Computed properties of In3Ga3Sb2As3P (Cm)

This crystal was derived from InGaP2 (Cm; itself made from InP by substitution) by replacing 33.3% of the P by Sb in an ordered pattern, then replacing 75% of the P by As in an ordered pattern.

We optimised the atoms and lattice with plane-wave r2SCAN, keeping the symmetry. For comparison we relaxed it with the hybrid HSE06 and PBEsol.

Computing times, on virtual CPUs of a shared Intel Xeon server
Method | k-points | One run
r2SCAN | 6×6×3 | 3.4 min on 2 CPUs
PBEsol | 6×6×3 | 3.9 min on 1 CPU
r2SCAN+D3(BJ)-ATM | 6×6×3 | 1.7 min on 2 CPUs
HSE06 | 4×4×2 | 4.1 min on 2 CPUs
One run is the wall time to compute the 12-atom cell from scratch, at fixed geometry with those k-points, plus any analysis of its bands, orbitals and charges, which differs between methods. Semilocal runs correct the energies, forces and stresses of HSE06 for a coarse k-mesh, and a single run's time leaves them out.

Spin-orbit coupling is left out of the properties listed below, though the crystal holds Sb. The formation energy's elemental references include orthorhombic P. The HSE06 k-mesh is coarse, which can put its gap about 0.1 eV off.

data_In3Ga3Sb2As3P
_symmetry_space_group_name_H-M 'Cm'
_symmetry_Int_Tables_number 8
_cell_length_a 15.856
_cell_length_b 4.228
_cell_length_c 10.046
_cell_angle_alpha 90
_cell_angle_beta 105.79
_cell_angle_gamma 90
loop_
_atom_site_label
_atom_site_fract_x
_atom_site_fract_y
_atom_site_fract_z
Sb1 0.1422 0 0.1657
As1 0.4317 0 0.2423
P1 0.4755 0 0.8571
As2 0.7721 0 0.8896
As3 0.8358 0 0.5214
Sb2 0.0936 0 0.5678
Ga1 0.5395 0 0.1027
Ga2 0.8947 0 0.7787
Ga3 0.9429 0 0.3815
In1 0.2835 0 0.0461
In2 0.6047 0 0.7467
In3 0.2339 0 0.4504

Method | Band gap (eV) | Formation energy (eV/atom) | Volume per atom (Å³) | Bulk modulus (GPa)
r2SCAN | 0.06 | −0.304 | 27.00 | n/a
HSE06 | 0.38 | −0.298 | 27.04 | n/a
PBEsol | 0.00 | −0.157 | 26.70 | 56

The r2SCAN gap is so narrow that the bands may be crossed or inverted.

At 0 K, r2SCAN finds no imaginary vibration at the zone centre. Its r2SCAN energy of mixing from In3Ga3Sb2P4 and In3Ga3Sb2As4 in the Cm structure is +5 meV/atom.